Relaxed structures: GaSb

Biaxial strain was applied to GaSb in the (111) plane. Positive strain is tensile. The atoms and the rest of the lattice relaxed, so that the only stress is the imposed one.

GaSb (F-43m), -1.5% biaxial strain in the (111) plane, relaxed in PBE (VASP):
{"group": "R3m", "cell": {"a": 4.328, "c": 10.839}, "sites": [["Ga", "3a", 0, 0, 0.001], ["Sb", "3a", 0, 0, 0.249]]}

GaSb (F-43m), -3% biaxial strain in the (111) plane, relaxed in PBE (VASP):
{"group": "R3m", "cell": {"a": 4.262, "c": 10.914}, "sites": [["Ga", "3a", 0, 0, 0.0021], ["Sb", "3a", 0, 0, 0.2479]]}

GaSb (F-43m), -4.5% biaxial strain in the (111) plane, relaxed in PBE (VASP):
{"group": "R3m", "cell": {"a": 4.197, "c": 10.997}, "sites": [["Ga", "3a", 0, 0, 0.9967], ["Sb", "3a", 0, 0, 0.7533]]}

GaSb (F-43m), -4.5% biaxial strain in the (111) plane, other dimensions held, relaxed in PBE (VASP):
{"group": "R3m", "cell": {"a": 4.197, "c": 10.764}, "sites": [["Ga", "3a", 0, 0, 0.9976], ["Sb", "3a", 0, 0, 0.7524]]}
